Relaxed structures: H4NBr

A uniaxial stress strained H4NBr along [100]. Positive strain is tensile. The atoms and the rest of the lattice relaxed, so that the only stress is the imposed one.

H4NBr (P4/nmm), relaxed in LDA (VASP):
{"group": "P4/nmm", "origin": 2, "cell": {"a": 5.524, "c": 3.933}, "sites": [["Br", "2c", 0.25, 0.25, 0.5273], ["H", "8i", 0.0943, 0.75, 0.154], ["N", "2a", 0.25, 0.75, 0]]}

H4NBr (P4/nmm), relaxed in PBEsol+D3 (SIESTA):
{"group": "P4/nmm", "origin": 2, "cell": {"a": 5.499, "c": 3.916}, "sites": [["Br", "2c", 0.25, 0.25, 0.5202], ["H", "8i", 0.0918, 0.75, 0.1565], ["N", "2a", 0.25, 0.75, 0]]}

H4NBr (P4/nmm), -0.75% uniaxial strain along [100], relaxed in HSE06+D3 (VASP):
{"group": "Pmmn", "origin": 2, "cell": {"a": 5.677, "b": 5.738, "c": 4.115}, "sites": [["Br", "2b", 0.25, 0.75, 0.4465], ["H", "4e", 0.25, 0.1029, 0.1472], ["H", "4f", 0.1013, 0.25, 0.8588], ["N", "2a", 0.25, 0.25, 0.003]]}

H4NBr (P4/nmm), -0.75% uniaxial strain along [100], relaxed in rVV10 (our DFT code):
{"group": "Pmmn", "origin": 2, "cell": {"a": 5.67, "b": 5.73, "c": 4.08}, "sites": [["Br", "2b", 0.25, 0.75, 0.4662], ["H", "4e", 0.25, 0.1012, 0.1501], ["H", "4f", 0.0996, 0.25, 0.8555], ["N", "2a", 0.25, 0.25, 0.0028]]}

H4NBr (P4/nmm), -0.75% uniaxial strain along [100], relaxed in r2SCAN+D3(BJ) (our DFT code):
{"group": "Pmmn", "origin": 2, "cell": {"a": 5.632, "b": 5.694, "c": 4.039}, "sites": [["Br", "2b", 0.25, 0.75, 0.473], ["H", "4e", 0.25, 0.1019, 0.1502], ["H", "4f", 0.1002, 0.25, 0.8556], ["N", "2a", 0.25, 0.25, 0.0029]]}

H4NBr (P4/nmm), -0.75% uniaxial strain along [100], relaxed in PBEsol+D3 (SIESTA):
{"group": "Pmmn", "origin": 2, "cell": {"a": 5.459, "b": 5.509, "c": 3.926}, "sites": [["Br", "2b", 0.25, 0.75, 0.4804], ["H", "4e", 0.25, 0.0922, 0.1584], ["H", "4f", 0.0907, 0.25, 0.8457], ["N", "2a", 0.25, 0.25, 0.0021]]}

H4NBr (P4/nmm), +0.75% uniaxial strain along [100], relaxed in HSE06+D3 (VASP):
{"group": "Pmmn", "origin": 2, "cell": {"a": 5.699, "b": 5.763, "c": 4.107}, "sites": [["Br", "2b", 0.25, 0.75, 0.4447], ["H", "4e", 0.25, 0.1035, 0.1482], ["H", "4f", 0.1018, 0.25, 0.8596], ["N", "2a", 0.25, 0.25, 0.0039]]}

H4NBr (P4/nmm), +0.75% uniaxial strain along [100], relaxed in rVV10 (our DFT code):
{"group": "Pmmn", "origin": 2, "cell": {"a": 5.697, "b": 5.756, "c": 4.07}, "sites": [["Br", "2b", 0.25, 0.75, 0.4643], ["H", "4e", 0.25, 0.1018, 0.1502], ["H", "4f", 0.1002, 0.25, 0.8552], ["N", "2a", 0.25, 0.25, 0.0028]]}

H4NBr (P4/nmm), +0.75% uniaxial strain along [100], relaxed in r2SCAN+D3(BJ) (our DFT code):
{"group": "Pmmn", "origin": 2, "cell": {"a": 5.657, "b": 5.718, "c": 4.031}, "sites": [["Br", "2b", 0.25, 0.75, 0.4715], ["H", "4e", 0.25, 0.1024, 0.1506], ["H", "4f", 0.1008, 0.25, 0.8557], ["N", "2a", 0.25, 0.25, 0.0032]]}

H4NBr (P4/nmm), +0.75% uniaxial strain along [100], relaxed in PBEsol+D3 (SIESTA):
{"group": "Pmmn", "origin": 2, "cell": {"a": 5.491, "b": 5.541, "c": 3.907}, "sites": [["Br", "2b", 0.25, 0.75, 0.4793], ["H", "4e", 0.25, 0.0929, 0.1588], ["H", "4f", 0.0914, 0.25, 0.8453], ["N", "2a", 0.25, 0.25, 0.0021]]}

H4NBr (P4/nmm), +1.5% uniaxial strain along [100], relaxed in HSE06+D3 (VASP):
{"group": "Pmmn", "origin": 2, "cell": {"a": 5.679, "b": 5.806, "c": 4.106}, "sites": [["Br", "2b", 0.25, 0.75, 0.4434], ["H", "4e", 0.25, 0.1045, 0.1515], ["H", "4f", 0.1012, 0.25, 0.863], ["N", "2a", 0.25, 0.25, 0.0073]]}

H4NBr (P4/nmm), +1.5% uniaxial strain along [100], relaxed in rVV10 (our DFT code):
{"group": "Pmmn", "origin": 2, "cell": {"a": 5.672, "b": 5.799, "c": 4.069}, "sites": [["Br", "2b", 0.25, 0.75, 0.4632], ["H", "4e", 0.25, 0.1029, 0.1552], ["H", "4f", 0.0994, 0.25, 0.8603], ["N", "2a", 0.25, 0.25, 0.0078]]}

H4NBr (P4/nmm), +1.5% uniaxial strain along [100], relaxed in r2SCAN+D3(BJ) (our DFT code):
{"group": "Pmmn", "origin": 2, "cell": {"a": 5.637, "b": 5.76, "c": 4.029}, "sites": [["Br", "2b", 0.25, 0.75, 0.4703], ["H", "4e", 0.25, 0.1035, 0.154], ["H", "4f", 0.1002, 0.25, 0.8591], ["N", "2a", 0.25, 0.25, 0.0065]]}

H4NBr (P4/nmm), +1.5% uniaxial strain along [100], relaxed in LDA (VASP):
{"group": "Pmmn", "origin": 2, "cell": {"a": 5.492, "b": 5.607, "c": 3.925}, "sites": [["Br", "2b", 0.25, 0.75, 0.4708], ["H", "4e", 0.25, 0.0965, 0.1609], ["H", "4f", 0.0932, 0.25, 0.8528], ["N", "2a", 0.25, 0.25, 0.0069]]}

H4NBr (P4/nmm), +1.5% uniaxial strain along [100], relaxed in PBEsol+D3 (SIESTA):
{"group": "Pmmn", "origin": 2, "cell": {"a": 5.481, "b": 5.582, "c": 3.899}, "sites": [["Br", "2b", 0.25, 0.75, 0.4784], ["H", "4e", 0.25, 0.094, 0.161], ["H", "4f", 0.091, 0.25, 0.8473], ["N", "2a", 0.25, 0.25, 0.0043]]}

H4NBr (P4/nmm), +1.5% uniaxial strain along [100], other dimensions held, relaxed in HSE06+D3 (VASP):
{"group": "Pmmn", "origin": 2, "cell": {"a": 5.72, "b": 5.806, "c": 4.11}, "sites": [["Br", "2b", 0.25, 0.75, 0.4409], ["H", "4e", 0.25, 0.1045, 0.149], ["H", "4f", 0.1022, 0.25, 0.8609], ["N", "2a", 0.25, 0.25, 0.005]]}

H4NBr (P4/nmm), +1.5% uniaxial strain along [100], other dimensions held, relaxed in rVV10 (our DFT code):
{"group": "Pmmn", "origin": 2, "cell": {"a": 5.713, "b": 5.799, "c": 4.075}, "sites": [["Br", "2b", 0.25, 0.75, 0.4606], ["H", "4e", 0.25, 0.1028, 0.1524], ["H", "4f", 0.1005, 0.25, 0.8581], ["N", "2a", 0.25, 0.25, 0.0053]]}

H4NBr (P4/nmm), +1.5% uniaxial strain along [100], other dimensions held, relaxed in r2SCAN+D3(BJ) (our DFT code):
{"group": "Pmmn", "origin": 2, "cell": {"a": 5.675, "b": 5.76, "c": 4.036}, "sites": [["Br", "2b", 0.25, 0.75, 0.468], ["H", "4e", 0.25, 0.1035, 0.1517], ["H", "4f", 0.1011, 0.25, 0.8575], ["N", "2a", 0.25, 0.25, 0.0046]]}

H4NBr (P4/nmm), +1.5% uniaxial strain along [100], other dimensions held, relaxed in PBEsol+D3 (SIESTA):
{"group": "Pmmn", "origin": 2, "cell": {"a": 5.5, "b": 5.582, "c": 3.914}, "sites": [["Br", "2b", 0.25, 0.75, 0.4764], ["H", "4e", 0.25, 0.094, 0.1597], ["H", "4f", 0.0915, 0.25, 0.8471], ["N", "2a", 0.25, 0.25, 0.0035]]}
